Relaxed structures: RuFe3Si4

In RuFe3Si4, every Si atom was replaced by C, Sn or Pb. Each began in the structure of RuFe3Si4, and the atoms and the lattice relaxed within its symmetry.

RuFe3Pb4 (R3), spin-polarized, unstable to distortion according to a learned potential, relaxed in LDA (VASP):
{"group": "R3", "cell": {"a": 7.649, "c": 8.375}, "sites": [["Fe", "9b", 0.0504, 0.6933, 0.5437], ["Pb", "3a", 0, 0, 0.6939], ["Pb", "9b", 0.0313, 0.2605, 0.1006], ["Ru", "3a", 0, 0, 0.3732]]}
